Trigonal Sc4InAlN6 from first principles

The starting structure is that of ScN (Fm-3m), with 1/6 of the Sc replaced by In and 1/6 of the Sc replaced by Al in one ordered arrangement.

How was it computed?
VASP relaxed the cell in r2SCAN, with PBE PAW potentials (N, Al, Sc_sv, In_d), a 520 eV cutoff, Gaussian smearing of 0.02 eV. That geometry also served for G0W0@PBE (VASP). A copy was also relaxed with PBEsol (VASP).

Computing times, on virtual CPUs of a shared server
Method | k-points | One run
r2SCAN (VASP) | 9×9×2 | not given
r2SCAN (GPAW) | 9×9×2 | 35 min on 8 CPUs
PBEsol (VASP) | 9×9×2 | not given
r2SCAN+rVV10 (VASP) | 9×9×2 | not given
G0W0@PBE (VASP) | 4×4×1 | not given
One run is the wall time to compute the 12-atom cell from scratch, at fixed geometry with those k-points, plus any analysis of its bands, orbitals and charges, which differs between methods.

The G0W0@PBE gap is rough, as its k-mesh is coarse.

Where are the atoms?
data_Sc4InAlN6
_symmetry_space_group_name_H-M 'P3m1'
_symmetry_Int_Tables_number 156
_cell_length_a 3.167
_cell_length_b 3.167
_cell_length_c 15.391
_cell_angle_alpha 90
_cell_angle_beta 90
_cell_angle_gamma 120
loop_
_atom_site_label
_atom_site_fract_x
_atom_site_fract_y
_atom_site_fract_z
N1 0.6667 0.3333 0.0799
N2 0 0 0.2473
N3 0.3333 0.6667 0.4274
N4 0.6667 0.3333 0.5948
N5 0 0 0.7404
N6 0.3333 0.6667 0.9101
Al1 0.3333 0.6667 0.6677
Sc1 0 0 0.995
Sc2 0.3333 0.6667 0.165
Sc3 0 0 0.5099
Sc4 0.6667 0.3333 0.8251
In1 0.6667 0.3333 0.3373

What does the calculation predict?
Method | Band gap (eV) | Formation energy (eV/atom) | Volume per atom (Å³) | Harmonic-mean electron mass (m_e)
r2SCAN | 1.00 | −1.648 | 11.14 | 0.465
G0W0@PBE | 1.54 | n/a | n/a | n/a
PBEsol | 0.53 | −1.539 | 10.95 | 0.407

In r2SCAN the gap is indirect; the valence edge is mainly N p; the conduction edge is mainly Sc d.

What is known of its stability?
At 0 K, the machine-learned potential SevenNet-0 finds no imaginary vibration in a supercell of 48 atoms.